Tetragonal CuIn2PSe2 from first principles

The starting structure is a calculated one, made by putting other elements into a structure from the Materials Project or the Crystallography Open Database and relaxing it with the learned potential PET-OMat.

Method
The geometry is from r2SCAN (our DFT code, 500 eV cutoff) under symmetry constraints. Single-point runs followed with the hybrid HSE06 (our DFT code). Values from PBEsol (our DFT code) and the machine-learned potential SevenNet-0 follow a separate relaxation.

Computing times, on virtual CPUs of a shared AMD EPYC server
Method | k-points | One run
r2SCAN (our DFT code) | 7×7×7 | 57 s on 1 CPU
r2SCAN (VASP) | 7×7×7 | not given
PBEsol (our DFT code) | 7×7×7 | 36 s on 1 CPU
LAK (VASP) | 7×7×7 | not given
rMGGAC (VASP) | 7×7×7 | not given
HISS (our DFT code) | 4×4×4 | 85 s on 1 CPU
HSE06 (our DFT code) | 4×4×4 | 74 s on 1 CPU
SevenNet-0 | n/a | under 1 s on 1 CPU
One run is the wall time to compute the 6-atom cell from scratch, at fixed geometry with those k-points, plus any analysis of its bands, orbitals and charges, which differs between methods.

The formation energy's elemental references include orthorhombic P. A review of the runs doubts the band gap from rMGGAC (VASP), as the run may have ended in a false, metastable or unconverged electronic or spin state.

Properties
Band gap (eV): r2SCAN gives 0.10, HSE06 gives 0.79, PBEsol gives 0.00
Formation energy (eV/atom): r2SCAN gives −0.494, PBEsol gives −0.336, SevenNet-0 gives −0.380
Volume per atom (Å³): r2SCAN gives 24.98, PBEsol gives 24.53, SevenNet-0 gives 25.70
Bulk modulus (GPa): PBEsol gives 64, SevenNet-0 gives 53
Shear modulus (GPa): PBEsol gives 25, SevenNet-0 gives 21
Debye temperature from elasticity (K): PBEsol gives 248, SevenNet-0 gives 227

The r2SCAN gap is so narrow that the bands may be crossed or inverted. The hybrid HISS in our DFT code disagrees on the band gap, giving 1.20 eV.

Stability
At 0 K, PBEsol finds no imaginary vibration at the zone centre.

Structure
data_CuIn2PSe2
_symmetry_space_group_name_H-M 'I-4m2'
_symmetry_Int_Tables_number 119
_cell_length_a 4.149
_cell_length_b 4.149
_cell_length_c 17.417
_cell_angle_alpha 90
_cell_angle_beta 90
_cell_angle_gamma 90
loop_
_atom_site_label
_atom_site_fract_x
_atom_site_fract_y
_atom_site_fract_z
P1 0 0.5 0.25
Cu1 0 0 0
Se1 0.5 0 0.0726
In1 0 0 0.3351

In has 2 P at 2.55 and 2 Se at 2.62 Å; Cu has 4 Se at 2.43 Å.